Relaxed structures: Na2MgIrO4

The amount of N in Na2MgIrO4 was varied, by putting it in place of one O atom (6-fold site) in cells of 48, 32 and 16 atoms. In each cell the atoms and the lattice relaxed.

Na2MgIrO4 (P2/m), spin-polarized, relaxed in PBEsol:
{"group": "P2/m", "cell": {"a": 5.232, "b": 3.135, "c": 5.553, "beta": 108.97}, "sites": [["Ir", "1g", 0.5, 0, 0.5], ["Mg", "1f", 0, 0.5, 0.5], ["Na", "1a", 0, 0, 0], ["Na", "1e", 0.5, 0.5, 0], ["O", "2m", 0.2424, 0, 0.7044], ["O", "2n", 0.282, 0.5, 0.3031]]}

N substituting for O (6-fold site) in Na2MgIrO4 (P2/m), 4.17% N, spin-polarized, relaxed in PBEsol (doubtful):
48
Lattice="5.2376 6.2774 0.0005 1.7908 -6.2773 -5.2627 -3.4477 6.2784 -5.265" pbc="T T T"
O 1.778 3.11 -8.992
O -0.736 -1.571 -8.948
O -0.736 1.567 -8.947
O 1.808 6.273 -8.939
Mg 2.679 1.55 -7.896
Ir 0.069 3.138 -7.902
Mg 2.66 4.641 -7.943
Ir 0.072 6.277 -7.894
Mg 2.659 7.908 -7.941
Ir -0.005 -0.001 -7.841
O 0.867 1.564 -6.85
O 0.855 4.703 -6.866
O 0.855 7.847 -6.865
O 0.863 -1.565 -6.849
O 3.59 0.004 -6.814
O -1.647 3.129 -6.826
O 3.588 3.146 -6.829
N 3.693 6.277 -6.833
Na 1.801 -3.134 -5.272
Na 4.407 -1.572 -5.271
Na 1.794 0.004 -5.252
Na 4.407 1.567 -5.268
Na 1.8 3.148 -5.258
Na -0.834 4.716 -5.267
Na 1.773 6.277 -5.255
Na -0.837 7.839 -5.271
Na 1.791 9.403 -5.279
Na -0.802 1.623 -5.225
Na 4.429 4.665 -5.225
O 2.729 -1.571 -3.667
O -0.008 0.009 -3.713
O 2.729 1.57 -3.663
O -0.004 3.154 -3.7
O 5.232 3.153 -3.72
O 2.723 4.714 -3.659
O -0.055 6.274 -3.689
O 2.726 7.848 -3.663
Mg 0.898 -1.56 -2.635
Mg 0.902 1.573 -2.626
Ir -1.719 3.137 -2.635
Ir 3.511 3.143 -2.628
Mg 0.892 4.72 -2.624
Ir 3.519 6.281 -2.63
O 1.793 -0.003 -1.563
O 1.792 3.143 -1.554
O 4.305 4.713 -1.598
O 4.305 7.851 -1.595
Na 0.003 -0.002 -0.009

N substituting for O (6-fold site) in Na2MgIrO4 (P2/m), 6.25% N, spin-polarized, relaxed in r2SCAN:
32
Lattice="3.4602 0 5.2654 -5.2478 6.2755 -0.0074 -5.2478 -6.2755 -0.0074" pbc="T T T"
Na -2.598 -1.609 0.031
Na -7.877 -1.545 -0.01
Na -10.492 0 -0.015
Na -5.27 0 0.005
Na -7.877 1.545 -0.01
Na -2.598 1.609 0.031
O -7.059 0 1.543
O -4.339 -4.696 1.565
O -1.806 -3.16 1.555
O -4.313 -1.571 1.584
O -1.775 0 1.565
O -4.313 1.571 1.584
O -1.806 3.16 1.555
O -4.339 4.696 1.565
Ir -3.522 -3.139 2.624
Mg -0.915 -1.61 2.588
Mg -6.153 -1.535 2.614
Ir -3.515 0 2.627
Mg -6.153 1.535 2.614
Mg -0.915 1.61 2.588
Ir -3.522 3.139 2.624
Ir 1.666 0 2.684
O -2.708 -4.7 3.682
O -5.233 -3.14 3.684
O -2.715 -1.574 3.666
O -5.24 0 3.702
N 0.113 0 3.707
O -2.715 1.574 3.666
O -5.233 3.14 3.684
O -2.708 4.7 3.682
Na -1.778 -3.124 5.248
Na -1.778 3.124 5.248

N substituting for O (6-fold site) in Na2MgIrO4 (P2/m), 6.25% N, spin-polarized, relaxed in PBEsol (doubtful):
32
Lattice="3.454 0 5.273 -5.2409 6.2829 -0.0057 -5.2409 -6.2829 -0.0057" pbc="T T T"
Na -2.598 -1.624 0.032
Na -10.476 0 -0.011
Na -5.258 0 0.005
Na -2.598 1.624 0.032
O -1.796 -3.174 1.542
O -1.796 3.174 1.542
O -4.319 -4.713 1.581
O -4.3 -1.57 1.6
O -7.088 0 1.565
O -1.771 0 1.587
O -4.3 1.57 1.6
O -4.319 4.713 1.581
Ir -3.512 -3.143 2.628
Mg -6.14 -1.551 2.626
Mg -0.915 -1.637 2.594
Ir -3.504 0 2.632
Mg -6.14 1.551 2.626
Mg -0.915 1.637 2.594
Ir -3.512 3.143 2.628
Ir 1.655 0 2.692
O -2.715 -4.718 3.678
O -5.232 -3.148 3.7
O -2.723 -1.573 3.661
O -5.235 0 3.697
N 0.116 0 3.705
O -2.723 1.573 3.661
O -5.232 3.148 3.7
O -2.715 4.718 3.678
Na -1.776 -3.124 5.258
Na -4.416 -1.558 5.256
Na -4.416 1.558 5.256
Na -1.776 3.124 5.258

N substituting for O (6-fold site) in Na2MgIrO4 (P2/m), 12.5% N, spin-polarized, relaxed in r2SCAN:
16
Lattice="-5.254 3.1444 -0.0235 -5.254 -3.1444 -0.0235 3.4805 0 5.3022" pbc="T T T"
Na -7.862 -1.525 -0.001
Na -7.862 1.525 -0.001
O -7.062 0 1.515
O -4.328 -1.565 1.573
O -1.782 0 1.568
O -4.328 1.565 1.573
Mg -6.173 -1.512 2.565
Ir -3.509 0 2.625
Mg -6.173 1.512 2.565
Ir 1.664 0 2.709
O -2.7 -1.572 3.676
O -5.227 0 3.694
N 0.117 0 3.726
O -2.7 1.572 3.676
Na -7.024 0 5.254
Na -1.779 0 5.275

N substituting for O (6-fold site) in Na2MgIrO4 (P2/m), 12.5% N, spin-polarized, relaxed in PBEsol (doubtful):
16
Lattice="-5.2512 3.1494 -0.0137 -5.2512 -3.1494 -0.0137 3.4688 0 5.2903" pbc="T T T"
Na -7.863 -1.528 0.007
Na -10.496 0 -0.027
Na -7.863 1.528 0.007
O -7.087 0 1.535
O -4.32 -1.574 1.583
O -1.773 0 1.593
O -4.32 1.574 1.583
Mg -6.169 -1.511 2.585
Ir -3.504 0 2.624
Mg -6.169 1.511 2.585
Ir 1.659 0 2.7
O -2.714 -1.579 3.674
O -5.237 0 3.689
N 0.113 0 3.707
O -2.714 1.579 3.674
Na -1.784 0 5.267
